Relaxed structures: NaNiO2

In NaNiO2, every Ni atom was replaced by Cr, Co or La. Each began in the structure of NaNiO2, and the atoms and the lattice relaxed within its symmetry.

NaNiO2 (R-3m), spin-polarized, unstable to distortion according to a learned potential, relaxed in PBEsol (VASP):
{"group": "R-3m", "cell": {"a": 2.953, "c": 15.471}, "sites": [["Na", "3b", 0, 0, 0.5], ["Ni", "3a", 0, 0, 0], ["O", "6c", 0, 0, 0.2703]]}

NaCrO2 (R-3m), held on the lattice of NaNiO2, spin-polarized, relaxed in PBEsol (VASP):
{"group": "R-3m", "cell": {"a": 2.953, "c": 15.471}, "sites": [["Cr", "3a", 0, 0, 0], ["Na", "3b", 0, 0, 0.5], ["O", "6c", 0, 0, 0.267]]}

NaCrO2 (R-3m), held on the lattice of NaNiO2, spin-polarized, relaxed in r2SCAN (VASP):
{"group": "R-3m", "cell": {"a": 2.943, "c": 15.51}, "sites": [["Cr", "3a", 0, 0, 0], ["Na", "3b", 0, 0, 0.5], ["O", "6c", 0, 0, 0.2657]]}
